Computed properties of Ag2Ge3 (P63/mmc)

Ag2Ge3 was modelled from Au2Ge3 (P63/mmc) by replacing Au by Ag.

Method
PBEsol: plane-wave DFT (our DFT code), gave the structure
HSEsol: hybrid DFT (our DFT code), relaxed for itself
PET-OMAD-S: machine-learned potential, relaxed for itself
r2SCAN: meta-GGA DFT (our DFT code), relaxed for itself

Computing times, on virtual CPUs of a shared AMD EPYC server
Method | k-points | One run
PBEsol (our DFT code) | 8×8×3 | 32 s on 1 CPU
r2SCAN (our DFT code) | 8×8×3 | 27 s on 1 CPU
MS-PBEl (VASP) | 8×8×3 | not given
HSEsol (our DFT code) | 8×8×3 | 46 s on 8 CPUs
PET-OMAD-S | n/a | under 1 s on 1 CPU
One run is the wall time to compute the 10-atom cell from scratch, at fixed geometry with those k-points, plus any analysis of its bands, orbitals and charges, which differs between methods.

PBEsol: This metal's shear constants change too much with the k-mesh or smearing to give. HSEsol tends to make a metal's bands too wide and its moments too large, so a GGA is often nearer to measurement. HSEsol is HSE06's screened hybrid on PBEsol in place of PBE. The density of states is a broadened average over interpolated bands, and can be 20% or more from the value at the Fermi level itself.

Structure
The crystal is hexagonal, P63/mmc (No. 194), with a = 4.139 Å, c = 13.152 Å. Its sites are Ge 2b (0, 0, 1/4), 4f (2/3, 1/3, 0.0571); Ag 4f (1/3, 2/3, 0.1467).

Properties
Formation energy (eV/atom): PBEsol gives 0.224, PET-OMAD-S gives 0.228, r2SCAN gives 0.347
Volume per atom (Å³): PBEsol gives 19.52, HSEsol gives 19.50, PET-OMAD-S gives 19.38, r2SCAN gives 20.16
Bulk modulus (GPa): PBEsol gives 84, r2SCAN gives 70
Density of states at E_F (states/eV per atom): PBEsol gives 0.48, HSEsol gives 0.40, r2SCAN gives 0.43
Highest phonon at Γ (cm⁻¹): PBEsol gives 184, PET-OMAD-S gives 194, r2SCAN gives 214

It has no band gap in PBEsol. It has none in HSEsol either. With 11×11×4 k-points in place of 8×8×3, PBEsol gives a density of states at E_F of 0.42 states/eV per atom. The hybrid HSE06 in our DFT code has no result, as it relaxes the crystal to another structure.

Stability
At 0 K, PBEsol finds no imaginary vibration at the zone centre, though PET-OMAD-S finds almost no stiffness against one strain. In PBEsol it is unstable against its elements.